Y2AsPS8 (I-4m2)

Y2AsPS8 was built from YAsO4 (I41/amd) by replacing 50% of the As by P in an ordered pattern, then replacing O by S.

How was it computed?
VASP relaxed the cell in PBEsol, with PBE PAW potentials (P, S, As, Y_sv), a 520 eV cutoff, Gaussian smearing of 0.1 eV. That geometry also served for the hybrid HSE06@PBE (GPAW). A copy was also relaxed with the machine-learned potential SevenNet-l3i5 and LAK (VASP).

Computing times, on virtual CPUs of a shared server
Method | k-points | One run
PBEsol (VASP) | 6×6×6 | not given
LAK (VASP) | 6×6×6 | not given
HSE06@PBE (GPAW) | 3×3×3 | 3.2 min on 6 CPUs
SevenNet-l3i5 | n/a | under 1 s on 1 CPU
One run is the wall time to compute the 12-atom cell from scratch, at fixed geometry with those k-points, plus any analysis of its bands, orbitals and charges, which differs between methods.

A machine-learned potential finds that this structure, once disturbed, distorts and gains at least 13 meV per atom. The HSE06@PBE k-mesh misses a band edge, which was reached by a step of 0.27 eV along the PBEsol bands. The formation energy's elemental references include orthorhombic P and the S8 molecule.

What does the calculation predict?
Property | Method and value
Band gap (eV) | PBEsol gives 0.20, HSE06@PBE gives 1.24, LAK gives 1.04
Formation energy (eV/atom) | PBEsol gives −0.908, SevenNet-l3i5 gives −0.851
Volume per atom (Å³) | PBEsol gives 23.52, SevenNet-l3i5 gives 25.53, LAK gives 24.77
Bulk modulus (GPa) | SevenNet-l3i5 gives 35

What is known of its stability?
At 0 K, SevenNet-l3i5 finds it unstable, with imaginary vibration at the zone centre (down to 47i cm⁻¹).

Where are the atoms?
Tetragonal, I-4m2 (No. 119), with a = 8.831 Å, c = 7.237 Å
S 8i (0, 0.185, 0.298), 8i (0.324, 0, 0.063)
P 2d (1/2, 0, 1/4)
As 2b (0, 0, 1/2)
Y 2c (0, 1/2, 1/4), 2a (0, 0, 0)

Y has 8 S at 2.70 to 2.90 Å; As has 4 S at 2.19 Å; P has 4 S at 2.06 Å.